Cubic Sc2FeAlO6 from first principles

This crystal was modelled from La2TiAlO6 (Fm-3m; itself made from LaAlO3 by substitution) by replacing Ti by Fe, then replacing La by Sc.

Structure relaxed by PBEsol in the program VASP. Also run on that structure: PBEsol+U (our DFT code; an effective U of 6 eV on Nd f and 5.3 eV on Fe d (orthogonalised atomic orbitals)). Relaxed separately: the machine-learned potential PET-OMat-S.

Computing times, on virtual CPUs of a shared Intel Xeon (Granite Rapids) server
Method | k-points | One run
PBEsol (VASP) | 8×8×8 | not given
PBEsol+U (our DFT code) | 8×8×8 | 30 s on 1 CPU
r2SCAN (our DFT code) | 8×8×8 | 2.7 min on 1 CPU
PET-OMat-S | n/a | under 1 s on 1 CPU
One run is the wall time to compute the 10-atom cell from scratch, at fixed geometry with those k-points, plus any analysis of its bands, orbitals and charges, which differs between methods.

A machine-learned potential finds that this structure, once disturbed, distorts and gains at least 488 meV per atom. The density of states is a broadened average over interpolated bands, and can be 20% or more from the value at the Fermi level itself. PBEsol often misses the gap of magnetic compounds like this one. Bulk Sc2FeAlO6 was computed with parallel spins. At its relaxed geometry under PBEsol, one antiparallel start ends about 85 meV per magnetic atom higher, and no other order was tried.

{"space_group": "Fm-3m (No. 225)", "abc_angstrom": [7.235, 7.235, 7.235], "angles": [90, 90, 90], "sites": [["O", "24e", 0, 0, 0.2506], ["Al", "4b", 0, 0, 0.5], ["Fe", "4a", 0, 0, 0], ["Sc", "8c", 0.25, 0.25, 0.25]]}

At 0 K, PET-OMat-S finds it unstable, with imaginary vibration at the zone centre (down to 384i cm⁻¹).

Property | Method and value
Formation energy (eV/atom) | PBEsol gives −2.468
Spin moment per atom (μB) | PBEsol gives 0.10, PBEsol+U gives 0.50
Volume per atom (Å³) | PBEsol gives 9.47, PET-OMat-S gives 10.01
Density of states at E_F (states/eV per atom) | PBEsol gives 0.33, PBEsol+U gives 0.06

It has no band gap in PBEsol, and the states at the Fermi level are mainly Fe d.